Relaxed structures: MnFe2PdB2

Biaxial strain was applied to MnFe2PdB2 in the (100) plane. Positive strain is tensile. Indices refer to the conventional cell of the ordered crystal (Cmm2). The atoms and the rest of the lattice relaxed, so that the only stress is the imposed one.

MnFe2PdB2 (Cmm2), +1% biaxial strain in the (100) plane, spin-polarized, relaxed in PBEsol (VASP):
{"group": "Cmm2", "cell": {"a": 4.27, "b": 7.422, "c": 7.263}, "sites": [["B", "4c", 0.25, 0.25, 0.0172], ["B", "4c", 0.25, 0.25, 0.4845], ["Fe", "2a", 0, 0, 0.57], ["Fe", "2b", 0, 0.5, 0.4049], ["Fe", "4e", 0, 0.1647, 0.2508], ["Mn", "2a", 0, 0, 0.9294], ["Mn", "2b", 0, 0.5, 0.0924], ["Pd", "4e", 0, 0.3342, 0.7491]]}

MnFe2PdB2 (Cmm2), +2% biaxial strain in the (100) plane, spin-polarized, relaxed in PBEsol (VASP):
{"group": "Cmm2", "cell": {"a": 4.231, "b": 7.495, "c": 7.335}, "sites": [["B", "4c", 0.25, 0.25, 0.0172], ["B", "4c", 0.25, 0.25, 0.4847], ["Fe", "2a", 0, 0, 0.5695], ["Fe", "2b", 0, 0.5, 0.4042], ["Fe", "4e", 0, 0.1645, 0.2509], ["Mn", "2a", 0, 0, 0.93], ["Mn", "2b", 0, 0.5, 0.0926], ["Pd", "4e", 0, 0.3356, 0.7491]]}

MnFe2PdB2 (Cmm2), +3% biaxial strain in the (100) plane, spin-polarized, relaxed in PBEsol (VASP):
{"group": "Cmm2", "cell": {"a": 4.193, "b": 7.569, "c": 7.407}, "sites": [["B", "4c", 0.25, 0.25, 0.0171], ["B", "4c", 0.25, 0.25, 0.4849], ["Fe", "2a", 0, 0, 0.5688], ["Fe", "2b", 0, 0.5, 0.4035], ["Fe", "4e", 0, 0.1645, 0.251], ["Mn", "2a", 0, 0, 0.9309], ["Mn", "2b", 0, 0.5, 0.0928], ["Pd", "4e", 0, 0.337, 0.7491]]}

MnFe2PdB2 (Cmm2), +3% biaxial strain in the (100) plane, other dimensions held, spin-polarized, relaxed in PBEsol (VASP):
{"group": "Cmm2", "cell": {"a": 4.312, "b": 7.569, "c": 7.407}, "sites": [["B", "4c", 0.25, 0.25, 0.0172], ["B", "4c", 0.25, 0.25, 0.4853], ["Fe", "2a", 0, 0, 0.5663], ["Fe", "2b", 0, 0.5, 0.4046], ["Fe", "4e", 0, 0.1664, 0.2512], ["Mn", "2a", 0, 0, 0.9325], ["Mn", "2b", 0, 0.5, 0.0913], ["Pd", "4e", 0, 0.3346, 0.7489]]}
